Relaxed structures: CdSb2O6

In CdSb2O6, one Sb atom in 6 was replaced by As, Mo or Sn. All runs used one cell of 27 atoms, in which the atoms and the lattice relaxed.

CdSb2O6 (P-31m), relaxed in r2SCAN (VASP):
{"group": "P-31m", "cell": {"a": 5.264, "c": 4.836}, "sites": [["Cd", "1a", 0, 0, 0], ["O", "6k", 0, 0.3661, 0.2765], ["Sb", "2d", "1/3", "2/3", 0.5]]}

CdSb2O6 (P-31m), relaxed in revTPSS (VASP):
{"group": "P-31m", "cell": {"a": 5.287, "c": 4.877}, "sites": [["Cd", "1a", 0, 0, 0], ["O", "6k", 0, 0.3658, 0.2751], ["Sb", "2d", "1/3", "2/3", 0.5]]}

As substituting for Sb in CdSb2O6 (P-31m), 1 in 6, relaxed in r2SCAN (VASP):
{"group": "R32", "cell": {"a": 9.0, "c": 14.547}, "sites": [["As", "3a", 0, 0, 0], ["Cd", "9e", 0, 0.3329, 0.5], ["O", "18f", 0.0839, 0.8715, 0.409], ["O", "18f", 0.0865, 0.8903, 0.0718], ["O", "18f", 0.0937, 0.8802, 0.7402], ["Sb", "6c", 0, 0, 0.3341], ["Sb", "9d", 0, 0.675, 0]]}

As substituting for Sb in CdSb2O6 (P-31m), 1 in 6, relaxed in PBEsol (VASP):
{"group": "R32", "cell": {"a": 9.031, "c": 14.49}, "sites": [["As", "3b", 0, 0, 0.5], ["Cd", "9d", 0, 0.3331, 0], ["O", "18f", 0.0847, 0.872, 0.9101], ["O", "18f", 0.0868, 0.8902, 0.5729], ["O", "18f", 0.094, 0.8804, 0.2412], ["Sb", "6c", 0, 0, 0.1658], ["Sb", "9e", 0, 0.6747, 0.5]]}

As substituting for Sb in CdSb2O6 (P-31m), 1 in 6, relaxed in revTPSS (VASP):
{"group": "R32", "cell": {"a": 9.045, "c": 14.67}, "sites": [["As", "3b", 0, 0, 0.5], ["Cd", "9d", 0, 0.3326, 0], ["O", "18f", 0.0841, 0.8717, 0.9095], ["O", "18f", 0.0868, 0.8902, 0.5723], ["O", "18f", 0.0938, 0.8802, 0.2407], ["Sb", "6c", 0, 0, 0.1659], ["Sb", "9e", 0, 0.6748, 0.5]]}

Mo substituting for Sb in CdSb2O6 (P-31m), 1 in 6, spin-polarized, relaxed in r2SCAN (VASP):
{"group": "R32", "cell": {"a": 9.135, "c": 14.414}, "sites": [["Cd", "9d", 0, 0.3345, 0], ["Mo", "3b", 0, 0, 0.5], ["O", "18f", 0.0824, 0.8746, 0.5747], ["O", "18f", 0.0901, 0.8789, 0.2411], ["O", "18f", 0.0911, 0.8796, 0.9081], ["Sb", "6c", 0, 0, 0.1665], ["Sb", "9e", 0, 0.6653, 0.5]]}

Mo substituting for Sb in CdSb2O6 (P-31m), 1 in 6, spin-polarized, relaxed in PBEsol (VASP):
{"group": "R32", "cell": {"a": 9.164, "c": 14.353}, "sites": [["Cd", "9d", 0, 0.3338, 0], ["Mo", "3b", 0, 0, 0.5], ["O", "18f", 0.0813, 0.877, 0.5755], ["O", "18f", 0.0911, 0.8793, 0.9093], ["O", "18f", 0.0921, 0.8799, 0.2418], ["Sb", "6c", 0, 0, 0.1664], ["Sb", "9e", 0, 0.6659, 0.5]]}

Mo substituting for Sb in CdSb2O6 (P-31m), 1 in 6, spin-polarized, relaxed in revTPSS (VASP):
{"group": "R32", "cell": {"a": 9.18, "c": 14.531}, "sites": [["Cd", "9e", 0, 0.3342, 0.5], ["Mo", "3a", 0, 0, 0], ["O", "18f", 0.0816, 0.8754, 0.0752], ["O", "18f", 0.091, 0.8794, 0.7414], ["O", "18f", 0.0912, 0.8795, 0.4087], ["Sb", "6c", 0, 0, 0.3336], ["Sb", "9d", 0, 0.6654, 0]]}

Sn substituting for Sb in CdSb2O6 (P-31m), 1 in 6, spin-polarized, relaxed in r2SCAN (VASP):
{"group": "R32", "cell": {"a": 9.193, "c": 14.311}, "sites": [["Cd", "9d", 0, 0.3312, 0], ["O", "18f", 0.0864, 0.8762, 0.244], ["O", "18f", 0.0912, 0.8811, 0.9063], ["O", "18f", 0.0943, 0.8734, 0.5752], ["Sb", "6c", 0, 0, 0.1686], ["Sb", "9e", 0, 0.6652, 0.5], ["Sn", "3b", 0, 0, 0.5]]}

Sn substituting for Sb in CdSb2O6 (P-31m), 1 in 6, spin-polarized, relaxed in PBEsol (VASP):
{"group": "R32", "cell": {"a": 9.218, "c": 14.246}, "sites": [["Cd", "9e", 0, 0.331, 0.5], ["O", "18f", 0.0872, 0.8766, 0.745], ["O", "18f", 0.0915, 0.8811, 0.4073], ["O", "18f", 0.0949, 0.8743, 0.0761], ["Sb", "6c", 0, 0, 0.3313], ["Sb", "9d", 0, 0.6658, 0], ["Sn", "3a", 0, 0, 0]]}

Sn substituting for Sb in CdSb2O6 (P-31m), 1 in 6, spin-polarized, relaxed in revTPSS (VASP):
{"group": "R32", "cell": {"a": 9.234, "c": 14.424}, "sites": [["Cd", "9d", 0, 0.3312, 0], ["O", "18f", 0.0865, 0.8762, 0.2445], ["O", "18f", 0.0914, 0.8812, 0.9067], ["O", "18f", 0.0947, 0.874, 0.5755], ["Sb", "6c", 0, 0, 0.1686], ["Sb", "9e", 0, 0.6654, 0.5], ["Sn", "3b", 0, 0, 0.5]]}
